Orthorhombic Mn4GaSn from first principles

Mn4GaSn was built from Mn4GaAl (Cmmm) by replacing Al by Sn.

Method
The geometry is from r2SCAN (VASP, 500 eV cutoff) under symmetry constraints. Values from PBEsol (VASP) and the machine-learned potential SevenNet-l3i5 follow a separate relaxation.

Computing times, on virtual CPUs of a shared Intel Xeon server
Method | k-points | One run
r2SCAN (VASP) | 10×10×9 | not given
r2SCAN (GPAW) | 10×10×9 | 4.7 min on 8 CPUs
PBEsol (VASP) | 10×10×9 | not given
MGGAC (VASP) | 10×10×9 | not given
SevenNet-l3i5 | n/a | under 1 s on 1 CPU
PBEsol+DMFT (w2dynamics) | 10×10×10 | not given
One run is the wall time to compute the 6-atom cell from scratch, at fixed geometry with those k-points, plus any analysis of its bands, orbitals and charges, which differs between methods. DMFT's k-points and times are for primitive cells, which can have fewer atoms, and one run covers its bands and all the iterations of its loop.

The properties listed below are for a state with no moment on Mn. Bulk Mn4GaSn was computed without spin, since parallel spins gain little or nothing in it. At its relaxed geometry under PBEsol, an antiparallel start keeps its moments and ends about 5 meV per magnetic atom lower, which may be the k-mesh's error, so whether it is magnetic is left open. The formation energy's elemental references include antiferromagnetic fcc Mn. The density of states is a broadened average over interpolated bands, and can be 20% or more from the value at the Fermi level itself. A review of the runs doubts the formation energy from r2SCAN (VASP), as a missing or small moment may come from starting with too little spin, or none.

Structure
The crystal is orthorhombic, Cmmm (No. 65), with a = 3.879 Å, b = 10.063 Å, c = 3.875 Å. Its sites are Sn 2c (0, 1/2, 1/2); Mn 4i (0, 0.3138, 0), 4j (0, 0.1853, 1/2); Ga 2a (0, 0, 0).

Stability
At 0 K, SevenNet-l3i5 finds no imaginary vibration in a supercell of 48 atoms. In r2SCAN it is unstable against its elements.

Properties
Method | Formation energy (eV/atom) | Volume per atom (Å³) | Bulk modulus (GPa) | Density of states at E_F (states/eV per atom)
r2SCAN | 0.442 | 12.61 | n/a | 0.92
PBEsol | 0.037 | 12.47 | n/a | 0.99
SevenNet-l3i5 | 0.048 | 13.80 | 106 | n/a

It has no band gap in r2SCAN, and the states at the Fermi level are mainly Mn d. Dynamical mean-field theory (PBEsol+DMFT in w2dynamics; U = 6 eV and J = 0.76 eV on Mn d) describes the paramagnet at 600 K. Such results depend on U and J. The paramagnet is a Fermi liquid. It has a mass enhancement of 1.8 and no large unscreened d moment.